Relaxed structures: AlSb

A uniaxial stress strained AlSb along [110]. Positive strain is tensile. The atoms and the rest of the lattice relaxed, so that the only stress is the imposed one.

AlSb (F-43m), -3% uniaxial strain along [110], relaxed in PBE (VASP):
{"group": "Imm2", "cell": {"a": 4.274, "b": 4.412, "c": 6.314}, "sites": [["Al", "2a", 0, 0, 0.0023], ["Sb", "2b", 0, 0.5, 0.2477]]}

AlSb (F-43m), -3% uniaxial strain along [110], relaxed in rSCAN (VASP):
{"group": "Imm2", "cell": {"a": 4.241, "b": 4.377, "c": 6.264}, "sites": [["Al", "2a", 0, 0, 0.0023], ["Sb", "2b", 0, 0.5, 0.2477]]}

AlSb (F-43m), -1.5% uniaxial strain along [110], relaxed in PBE (VASP):
{"group": "Imm2", "cell": {"a": 4.341, "b": 4.409, "c": 6.273}, "sites": [["Al", "2a", 0, 0, 0.0011], ["Sb", "2b", 0, 0.5, 0.2489]]}

AlSb (F-43m), -1.5% uniaxial strain along [110], relaxed in rSCAN (VASP):
{"group": "Imm2", "cell": {"a": 4.306, "b": 4.374, "c": 6.224}, "sites": [["Al", "2a", 0, 0, 0.9989], ["Sb", "2b", 0, 0.5, 0.7511]]}

AlSb (F-43m), +1.5% uniaxial strain along [110], relaxed in PBE (VASP):
{"group": "Imm2", "cell": {"a": 4.404, "b": 4.473, "c": 6.189}, "sites": [["Al", "2a", 0, 0, 0.0011], ["Sb", "2b", 0, 0.5, 0.2489]]}

AlSb (F-43m), +1.5% uniaxial strain along [110], relaxed in rSCAN (VASP):
{"group": "Imm2", "cell": {"a": 4.369, "b": 4.437, "c": 6.14}, "sites": [["Al", "2a", 0, 0, 0.0011], ["Sb", "2b", 0, 0.5, 0.2489]]}

AlSb (F-43m), +3% uniaxial strain along [110], relaxed in PBE (VASP):
{"group": "Imm2", "cell": {"a": 4.402, "b": 4.539, "c": 6.145}, "sites": [["Al", "2a", 0, 0, 0.0022], ["Sb", "2b", 0, 0.5, 0.2478]]}

AlSb (F-43m), +3% uniaxial strain along [110], relaxed in rSCAN (VASP):
{"group": "Imm2", "cell": {"a": 4.368, "b": 4.503, "c": 6.096}, "sites": [["Al", "2a", 0, 0, 0.0022], ["Sb", "2b", 0, 0.5, 0.2478]]}

AlSb (F-43m), +3% uniaxial strain along [110], other dimensions held, relaxed in PBE (VASP):
{"group": "Imm2", "cell": {"a": 4.407, "b": 4.539, "c": 6.232}, "sites": [["Al", "2a", 0, 0, 0.998], ["Sb", "2b", 0, 0.5, 0.752]]}

AlSb (F-43m), +3% uniaxial strain along [110], other dimensions held, relaxed in rSCAN (VASP):
{"group": "Imm2", "cell": {"a": 4.372, "b": 4.503, "c": 6.183}, "sites": [["Al", "2a", 0, 0, 0.002], ["Sb", "2b", 0, 0.5, 0.248]]}
